Computed properties of BaPbNb2O6 (P4/mmm)

BaPbNb2O6 was derived from BaSrHf2O6 (Cmmm; itself made from SrHfO3 by substitution) by replacing Hf by Nb, then replacing Sr by Pb.

The geometry is from PBE (420 eV cutoff) under symmetry constraints. Values from the machine-learned potential SevenNet-0 follow a separate relaxation.

Computing times, on virtual CPUs of a shared Intel Xeon (Granite Rapids) server
Method | k-points | One run
PBE | 5×5×7 | 15 s on 1 CPU
SevenNet-0 | n/a | under 1 s on 1 CPU
One run is the wall time to compute the 10-atom cell from scratch, at fixed geometry with those k-points, plus any analysis of its bands, orbitals and charges, which differs between methods.

The density of states is a broadened average over interpolated bands, and can be 20% or more from the value at the Fermi level itself.

The crystal is tetragonal (P4/mmm). Its primitive cell in fractional coordinates:
a, b, c = 5.804, 5.804, 4.099 Å; α, β, γ = 90°, 90°, 90°
O 0.7489 0.2511 0.5
O 0.2511 0.2511 0.5
O 0 0.5 0
O 0.5 0 0
O 0.7489 0.7489 0.5
O 0.2511 0.7489 0.5
Pb 0.5 0.5 0
Ba 0 0 0
Nb 0 0.5 0.5
Nb 0.5 0 0.5

At 0 K, PBE finds it unstable, with imaginary vibration at the zone centre (down to 33i cm⁻¹).

Property | PBE | SevenNet-0
Formation energy (eV/atom) | −2.408 | −2.385
Volume per atom (Å³) | 13.81 | 14.07
Bulk modulus (GPa) | 173 | 162
Density of states at E_F (states/eV per atom) | 0.30 | n/a
Shear modulus (GPa) | 63 | 65
Highest phonon at Γ (cm⁻¹) | 599 | 611

It has no band gap in PBE.